Relaxed structures: HfTiSiGe

One point defect at a time was put into HfTiSiGe: Ge vacancy (next to 3 Hf, 2 Si and 4 Ti); Ti-on-Ge antisite (next to 4 Hf, 2 Si and 3 Ti); Hf vacancy (next to 3 Ge and 4 Si). The perfect cell has 32 atoms. Its lattice was held, and the atoms relaxed.

HfTiSiGe (P1), relaxed in PBEsol:
32
Lattice="1.3891 3.6869 7.1461 -3.704 -3.6869 6.271 5.0932 -7.3739 0.8752" pbc="T T T"
Ge 3.083 -3.687 2.552
Hf 0.51 -3.687 3.021
Hf 0.51 0 3.021
Ti 2.919 -9.218 4.48
Ti 2.919 -5.531 4.48
Ti 2.919 -1.844 4.48
Ge 0.326 -5.53 4.945
Ge 0.326 -1.843 4.945
Si -1.295 -3.687 5.252
Ge 5.42 -5.53 5.82
Si 3.798 -7.374 6.127
Si 3.798 -3.687 6.127
Hf 1.255 -7.374 6.645
Hf 1.255 -3.687 6.645
Hf 1.255 0 6.645
Ti -1.538 -5.531 7.113
Ti -1.538 -1.844 7.113
Ti 3.555 -5.531 7.988
Ti 3.555 -1.844 7.988
Si 1.006 -9.217 8.514
Si 1.006 -5.53 8.514
Si 1.006 -1.843 8.514
Si 1.006 1.844 8.514
Ge -0.621 -3.687 8.823
Ge -0.621 0 8.823
Ge 4.472 -3.687 9.698
Hf 1.899 -7.374 10.167
Hf 1.899 -3.687 10.167
Ti -0.785 -1.844 10.751
Ge 1.716 -5.53 12.091
Si 0.094 -3.687 12.398
Hf 2.644 -7.374 13.791

A neutral Ge vacancy (next to 3 Hf, 2 Si and 4 Ti) in HfTiSiGe (P1), 32-atom cell, relaxed in PBEsol:
31
Lattice="1.3891 3.6869 7.1461 -3.704 -3.6869 6.271 5.0932 -7.3739 0.8752" pbc="T T T"
Ge 3.077 -3.686 2.553
Hf 0.497 -3.719 2.991
Hf 0.678 0.003 2.979
Ti 2.951 -9.216 4.483
Ti 2.942 -5.54 4.483
Ti 2.935 -1.885 4.502
Ge 0.339 -5.536 4.942
Ge 0.339 -1.842 4.905
Si -1.268 -3.683 5.304
Ge 5.439 -5.533 5.804
Si 3.821 -7.37 6.124
Si 3.806 -3.69 6.14
Hf 1.255 -3.684 6.634
Hf 1.267 -7.352 6.67
Hf 1.253 -0.025 6.664
Ti -1.528 -5.582 7.087
Ti -1.529 -1.797 7.089
Ti 3.544 -5.527 7.99
Ti 3.545 -1.837 7.991
Si 1.015 -9.22 8.527
Si 0.813 -5.415 8.54
Si 0.814 -1.959 8.539
Si 1.015 1.848 8.52
Ge -0.629 -0.001 8.823
Ge 4.489 -3.686 9.703
Hf 1.887 -7.34 10.148
Hf 1.89 -3.69 10.161
Ti -0.758 -1.801 10.774
Ge 1.734 -5.523 12.11
Si 0.085 -3.692 12.357
Hf 2.661 -7.375 13.792

A neutral Ti-on-Ge antisite (next to 4 Hf, 2 Si and 3 Ti) in HfTiSiGe (P1), 32-atom cell, relaxed in PBEsol:
32
Lattice="1.3891 3.6869 7.1461 -3.704 -3.6869 6.271 5.0932 -7.3739 0.8752" pbc="T T T"
Ge 3.084 -3.692 2.522
Hf 0.504 -3.642 3.027
Hf 0.499 0.016 3.016
Ti 2.91 -9.204 4.479
Ti 2.972 -5.531 4.45
Ti 2.913 -1.858 4.474
Ge 0.31 -1.816 4.944
Ti 0.35 -5.528 4.957
Si -1.264 -3.687 5.251
Ge 5.443 -5.532 5.839
Si 3.813 -7.358 6.128
Si 3.803 -3.711 6.13
Hf 1.255 -7.428 6.637
Hf 1.242 -3.611 6.664
Hf 1.245 -0.018 6.666
Ti -1.546 -5.517 7.084
Ti -1.539 -1.822 7.119
Ti 3.562 -5.539 7.998
Ti 3.555 -1.867 7.982
Si 1.001 -9.227 8.495
Si 0.985 -5.538 8.452
Si 1 1.851 8.509
Si 1.001 -1.833 8.576
Ge -0.623 -3.683 8.829
Ge -0.626 0.006 8.849
Ge 4.468 -3.691 9.691
Hf 1.877 -7.376 10.152
Hf 1.879 -3.751 10.163
Ti -0.771 -1.846 10.793
Ge 1.689 -5.56 12.089
Si 0.12 -3.68 12.4
Hf 2.644 -7.371 13.789

A neutral Hf vacancy (next to 3 Ge and 4 Si) in HfTiSiGe (P1), 32-atom cell, relaxed in PBEsol:
31
Lattice="1.3891 3.6869 7.1461 -3.704 -3.6869 6.271 5.0932 -7.3739 0.8752" pbc="T T T"
Ge 3.106 -3.723 2.555
Hf 0.495 -3.662 2.997
Hf 0.482 0.027 3.062
Ti 2.948 -9.169 4.449
Ti 2.935 -5.537 4.47
Ti 2.929 -1.859 4.474
Ge 0.291 -5.48 4.93
Ge 0.284 -1.881 4.939
Si -1.562 -3.679 5.298
Ge 5.492 -5.419 5.972
Si 3.822 -7.336 6.119
Si 3.78 -3.693 6.135
Hf 1.25 -7.341 6.629
Hf 1.225 -3.689 6.639
Hf 1.255 -0.033 6.638
Ti -1.487 -5.572 7.118
Ti -1.48 -1.803 7.127
Ti 3.553 -5.537 7.994
Ti 3.551 -1.837 7.989
Si 1.039 -9.301 8.371
Si 1.035 1.944 8.366
Si 1.002 -5.53 8.532
Si 1.003 -1.862 8.533
Ge -0.648 -3.695 8.827
Ge -0.601 0.038 8.834
Ge 4.481 -3.677 9.65
Hf 1.884 -7.399 10.157
Hf 1.891 -3.714 10.213
Ti -0.759 -1.864 10.725
Ge 1.797 -5.66 12.242
Si 0.124 -3.724 12.38
